Relaxed structures: WTiSe2Te2

The amount of P in WTiSe2Te2 was varied, by putting it in place of one Se atom in cells of 24 and 12 atoms. In each cell the atoms and the lattice relaxed.

P substituting for Se in WTiSe2Te2 (P-6m2), 12.5% P, relaxed in rev-vdW-DF2 (VASP):
{"group": "P3m1", "cell": {"a": 6.86, "c": 13.549}, "sites": [["P", "1b", "1/3", "2/3", 0.3867], ["Se", "1b", "1/3", "2/3", 0.6211], ["Se", "3d", 0.3317, 0.1659, 0.6174], ["Se", "3d", 0.3345, 0.1672, 0.377], ["Te", "1a", 0, 0, 0.1429], ["Te", "1a", 0, 0, 0.8602], ["Te", "3d", 0.002, 0.501, 0.1437], ["Te", "3d", 0.5002, 0.0004, 0.8598], ["Ti", "1b", "1/3", "2/3", 0.0011], ["Ti", "3d", 0.334, 0.167, 0.002], ["W", "1a", 0, 0, 0.4968], ["W", "3d", 0.006, 0.503, 0.4971]]}

P substituting for Se in WTiSe2Te2 (P-6m2), 25% P, relaxed in rev-vdW-DF2 (VASP):
12
Lattice="3.4469 0 0 -1.7235 2.9851 0 0 0 26.7842" pbc="T T T"
Ti 0 0 0.169
Te 0 1.99 2.079
P 0 0 5.101
W 0 1.99 6.503
Se 0 0 8.183
Te 0 1.99 11.376
Ti 0 0 13.274
Te 0 1.99 15.184
Se 0 0 18.495
W 0 1.99 20.132
Se 0 0 21.768
Te 0 1.99 25.049
